Lu2ScInGaN5 (Imm2)

Lu2ScInGaN5 was modelled from Sc3InAlN5 (Imm2; itself made from ScN by substitution) by replacing Al by Ga, then replacing 66.7% of the Sc by Lu in an ordered pattern.

The geometry is from HSE06 (our DFT code, 420 eV cutoff) under symmetry constraints. Single-point runs followed with r2SCAN-L (VASP). Values from r2SCAN (our DFT code) and the machine-learned potential SevenNet-0+D3(BJ) follow a separate relaxation.

Computing times, on virtual CPUs of a shared AMD EPYC server
Method | k-points | One run
HSE06 (our DFT code) | 5×5×5 | 1.9 min on 2 CPUs
r2SCAN (our DFT code) | 8×8×8 | 2.3 min on 1 CPU
r2SCAN-L (VASP) | 8×8×8 | not given
SevenNet-0+D3(BJ) | n/a | under 1 s on 1 CPU
One run is the wall time to compute the 10-atom cell from scratch, at fixed geometry with those k-points, plus any analysis of its bands, orbitals and charges, which differs between methods. Semilocal runs correct the energies, forces and stresses of HSE06 (our DFT code) for a coarse k-mesh, and a single run's time leaves them out.

r2SCAN-L is an orbital-free form of r2SCAN, which takes the density's Laplacian in place of the kinetic energy density. r2SCAN-L typically makes a semiconductor's gap 0.8 eV too narrow. The HSE06 k-mesh is coarse, which can put its gap about 0.05 eV off.

data_Lu2ScInGaN5
_symmetry_space_group_name_H-M 'Imm2'
_symmetry_Int_Tables_number 44
_cell_length_a 3.243
_cell_length_b 4.646
_cell_length_c 16.015
_cell_angle_alpha 90
_cell_angle_beta 90
_cell_angle_gamma 90
loop_
_atom_site_label
_atom_site_fract_x
_atom_site_fract_y
_atom_site_fract_z
N1 0 0.5 0.194
N2 0.5 0 0.3124
N3 0 0.5 0.3964
N4 0.5 0 0.4978
N5 0.5 0 0.1013
Ga1 0 0 0.4011
Lu1 0 0 0.9953
Sc1 0 0 0.5979
Lu2 0 0 0.2031
In1 0 0 0.8006

Lu has 6 N at 2.27 to 2.39 Å; Sc has 6 N at 2.24 to 2.32 Å; In has 6 N at 2.23 to 2.35 Å.

Band gap (eV): HSE06 gives 2.23, r2SCAN gives 1.49, r2SCAN-L gives 1.33
Formation energy (eV/atom): HSE06 gives −1.070, r2SCAN gives −1.227, SevenNet-0+D3(BJ) gives −1.255
Volume per atom (Å³): HSE06 gives 12.07, r2SCAN gives 12.07, SevenNet-0+D3(BJ) gives 11.96
Harmonic-mean electron mass (m_e): r2SCAN gives 0.727

In HSE06 the gap is indirect. Local-orbital PBEsol in the program CP2K has no result, as it failed a test of convergence.

At 0 K, HSE06 finds it unstable, with imaginary vibration at the zone centre (down to 172i cm⁻¹).